Relaxed structures: Hf4PtSe6Te4

The amount of P in Hf4PtSe6Te4 was varied, by putting it in place of one Te atom (site 4 of 4) in cells of 45 and 15 atoms. In each cell the atoms and the lattice relaxed.

Hf4PtSe6Te4 (P3m1), relaxed in rVV10:
{"group": "P3m1", "cell": {"a": 3.886, "c": 31.431}, "sites": [["Hf", "1a", 0, 0, 0.0095], ["Hf", "1a", 0, 0, 0.4007], ["Hf", "1a", 0, 0, 0.5923], ["Hf", "1a", 0, 0, 0.8002], ["Pt", "1a", 0, 0, 0.1921], ["Se", "1b", "1/3", "2/3", 0.0588], ["Se", "1b", "1/3", "2/3", 0.4485], ["Se", "1c", "2/3", "1/3", 0.1495], ["Se", "1c", "2/3", "1/3", 0.5446], ["Se", "1c", "2/3", "1/3", 0.7524], ["Se", "1c", "2/3", "1/3", 0.9601], ["Te", "1b", "1/3", "2/3", 0.2385], ["Te", "1b", "1/3", "2/3", 0.6519], ["Te", "1b", "1/3", "2/3", 0.8598], ["Te", "1c", "2/3", "1/3", 0.3412]]}

Hf4PtSe6Te4 (P3m1), relaxed in HSE06+D3(BJ):
{"group": "P3m1", "cell": {"a": 3.787, "c": 29.877}, "sites": [["Hf", "1a", 0, 0, 0.0114], ["Hf", "1a", 0, 0, 0.397], ["Hf", "1a", 0, 0, 0.5917], ["Hf", "1a", 0, 0, 0.8007], ["Pt", "1a", 0, 0, 0.1942], ["Se", "1b", "1/3", "2/3", 0.0627], ["Se", "1b", "1/3", "2/3", 0.447], ["Se", "1c", "2/3", "1/3", 0.1513], ["Se", "1c", "2/3", "1/3", 0.5417], ["Se", "1c", "2/3", "1/3", 0.7506], ["Se", "1c", "2/3", "1/3", 0.96], ["Te", "1b", "1/3", "2/3", 0.2411], ["Te", "1b", "1/3", "2/3", 0.6532], ["Te", "1b", "1/3", "2/3", 0.8621], ["Te", "1c", "2/3", "1/3", 0.3355]]}

P substituting for Te (site 4 of 4) in Hf4PtSe6Te4 (P3m1), 8.33% P, relaxed in r2SCAN+D3(BJ):
{"group": "P31m", "cell": {"a": 6.62, "c": 31.236}, "sites": [["Hf", "3c", 0, 0.6665, 0.0079], ["Hf", "3c", 0, 0.6666, 0.5942], ["Hf", "3c", 0, 0.6667, 0.4008], ["Hf", "3c", 0, 0.6847, 0.8028], ["P", "1a", 0, 0, 0.849], ["Pt", "3c", 0, 0.6667, 0.191], ["Se", "1a", 0, 0, 0.057], ["Se", "1a", 0, 0, 0.4482], ["Se", "2b", "1/3", "2/3", 0.057], ["Se", "2b", "1/3", "2/3", 0.4482], ["Se", "3c", 0, 0.3325, 0.9593], ["Se", "3c", 0, 0.3332, 0.5467], ["Se", "3c", 0, 0.3333, 0.1493], ["Se", "3c", 0, 0.3438, 0.7542], ["Te", "1a", 0, 0, 0.2365], ["Te", "1a", 0, 0, 0.6535], ["Te", "2b", "1/3", "2/3", 0.2365], ["Te", "2b", "1/3", "2/3", 0.6533], ["Te", "2b", "1/3", "2/3", 0.8609], ["Te", "3c", 0, 0.3333, 0.3418]]}

P substituting for Te (site 4 of 4) in Hf4PtSe6Te4 (P3m1), 8.33% P, relaxed in rVV10:
{"group": "P31m", "cell": {"a": 6.713, "c": 31.168}, "sites": [["Hf", "3c", 0, 0.6665, 0.0075], ["Hf", "3c", 0, 0.6666, 0.5944], ["Hf", "3c", 0, 0.6667, 0.4012], ["Hf", "3c", 0, 0.686, 0.8032], ["P", "1a", 0, 0, 0.8498], ["Pt", "3c", 0, 0.6667, 0.1905], ["Se", "1a", 0, 0, 0.0576], ["Se", "1a", 0, 0, 0.4494], ["Se", "2b", "1/3", "2/3", 0.0576], ["Se", "2b", "1/3", "2/3", 0.4494], ["Se", "3c", 0, 0.3325, 0.9579], ["Se", "3c", 0, 0.3332, 0.5461], ["Se", "3c", 0, 0.3333, 0.1476], ["Se", "3c", 0, 0.3443, 0.7536], ["Te", "1a", 0, 0, 0.2376], ["Te", "1a", 0, 0, 0.6548], ["Te", "2b", "1/3", "2/3", 0.2376], ["Te", "2b", "1/3", "2/3", 0.6546], ["Te", "2b", "1/3", "2/3", 0.8618], ["Te", "3c", 0, 0.3333, 0.3409]]}

P substituting for Te (site 4 of 4) in Hf4PtSe6Te4 (P3m1), 8.33% P, relaxed in HSE06+D3(BJ):
{"group": "P31m", "cell": {"a": 6.535, "c": 29.666}, "sites": [["Hf", "3c", 0, 0.6663, 0.0096], ["Hf", "3c", 0, 0.6667, 0.3974], ["Hf", "3c", 0, "2/3", 0.5935], ["Hf", "3c", 0, 0.6844, 0.8037], ["P", "1a", 0, 0, 0.8531], ["Pt", "3c", 0, 0.6667, 0.1926], ["Se", "1a", 0, 0, 0.0618], ["Se", "1a", 0, 0, 0.4479], ["Se", "2b", "1/3", "2/3", 0.0618], ["Se", "2b", "1/3", "2/3", 0.4479], ["Se", "3c", 0, 0.3319, 0.9579], ["Se", "3c", 0, 0.3333, 0.5428], ["Se", "3c", 0, 0.3333, 0.1493], ["Se", "3c", 0, 0.3438, 0.7518], ["Te", "1a", 0, 0, 0.2401], ["Te", "1a", 0, 0, 0.6559], ["Te", "2b", "1/3", "2/3", 0.2401], ["Te", "2b", "1/3", "2/3", 0.6557], ["Te", "2b", "1/3", "2/3", 0.8642], ["Te", "3c", 0, 0.3333, 0.3353]]}

P substituting for Te (site 4 of 4) in Hf4PtSe6Te4 (P3m1), 25% P, relaxed in r2SCAN+D3(BJ):
15
Lattice="3.8096 0 0 -1.9048 3.2992 0 0 0 30.5456" pbc="T T T"
Se 0 2.199 1.53
Se 1.905 1.1 4.391
Pt 0 0 5.697
Te 0 2.199 7.127
Te 1.905 1.1 10.448
Hf 0 0 12.297
Se 0 2.199 13.784
Se 1.905 1.1 16.858
Hf 0 0 18.346
Te 0 2.199 20.198
Se 1.905 1.1 23.227
Hf 0 0 24.784
P 0 2.199 26.131
Se 1.905 1.1 29.011
Hf 0 0 30.535

P substituting for Te (site 4 of 4) in Hf4PtSe6Te4 (P3m1), 25% P, relaxed in rVV10:
15
Lattice="3.8615 0 0 -1.9308 3.3442 0 0 0 30.5837" pbc="T T T"
Hf 0 0 -0.002
Se 0 2.229 1.571
Se 1.931 1.115 4.354
Pt 0 0 5.697
Te 0 2.229 7.176
Te 1.931 1.115 10.436
Hf 0 0 12.321
Se 0 2.229 13.833
Se 1.931 1.115 16.847
Hf 0 0 18.358
Te 0 2.229 20.242
Se 1.931 1.115 23.224
Hf 0 0 24.823
P 0 2.229 26.173
Se 1.931 1.115 29.034

P substituting for Te (site 4 of 4) in Hf4PtSe6Te4 (P3m1), 25% P, relaxed in HSE06+D3(BJ):
15
Lattice="3.7583 0 0 -1.8792 3.2548 0 0 0 29.0675" pbc="T T T"
Hf 0 0 0.063
Se 0 2.17 1.627
Se 1.879 1.085 4.179
Pt 0 0 5.467
Te 0 2.17 6.889
Te 1.879 1.085 9.744
Hf 0 0 11.593
Se 0 2.17 13.098
Se 1.879 1.085 15.914
Hf 0 0 17.423
Te 0 2.17 19.278
Se 1.879 1.085 22.025
Hf 0 0 23.603
P 0 2.17 24.973
Se 1.879 1.085 27.597
